Crystal record: SnSi3O8 (Pmm2)

SnSi3O8 was built from SiO2 (P42/mnm) by replacing 25% of the Si by Sn in an ordered pattern, then rearranging the Sn and Si atoms into a pattern of space group Pmm2.

Our DFT code relaxed the cell in PBE, with our DFT code's soft PAW datasets, plane waves to 420 eV, Gaussian smearing of 0.02 eV. That geometry also served for the hybrid HSE06 (VASP). A copy was also relaxed with the machine-learned potential SevenNet-l3i5+D3(BJ).

Computing times, on virtual CPUs of a shared Intel Xeon (Granite Rapids) server
Method | k-points | One run
PBE (our DFT code) | 4×4×4 | 2 min on 1 CPU
r2SCAN (our DFT code) | 4×4×4 | 2.5 min on 1 CPU
HSE06 (VASP) | 2×2×2 | not given
SevenNet-l3i5+D3(BJ) | n/a | 1.7 s on 1 CPU
One run is the wall time to compute the 24-atom cell from scratch, at fixed geometry with those k-points, plus any analysis of its bands, orbitals and charges, which differs between methods.

The crystal is orthorhombic (Pmm2). Its primitive cell in POSCAR format:
SnSi3O8
1.0
0 0 -5.6832
4.4775 4.3271 0
4.3195 -4.4697 0
O Sn Si
16 2 6
Direct
0.5296 0.1941 0.5
0.0595 0.6849 0
0.4993 0.7022 0
0.0268 0.1873 0.5
0.3021 0 0.2086
0.7799 0.5 0.6759
0.7487 0 0.1993
0.2802 0.5 0.6868
0.5296 0.8059 0.5
0.0595 0.3151 0
0.0268 0.8127 0.5
0.4993 0.2978 0
0.7799 0.5 0.3241
0.3021 0 0.7914
0.2802 0.5 0.3132
0.7487 0 0.8007
0.7739 0.5 0
0.0296 0 0
0.285 0 0.5
0.7694 0 0.5
0.2825 0.5 0
0.5259 0.5 0.5
0.5181 0 0
0.0334 0.5 0.5

At 0 K, PBE finds no imaginary vibration at the zone centre. In PBE another ordering, of space group Cmmm, lies 31 meV/atom lower.

Method | Band gap (eV) | Formation energy (eV/atom) | Volume per atom (Å³) | Bulk modulus (GPa)
PBE | 3.09 | −2.204 | 9.17 | 232
HSE06 | 5.00 | n/a | n/a | n/a
SevenNet-l3i5+D3(BJ) | n/a | −2.342 | 8.99 | 262

In PBE the gap is direct in this ordered cell; the valence edge is mainly O p; the conduction edge is mainly O s, Si s and Sn s.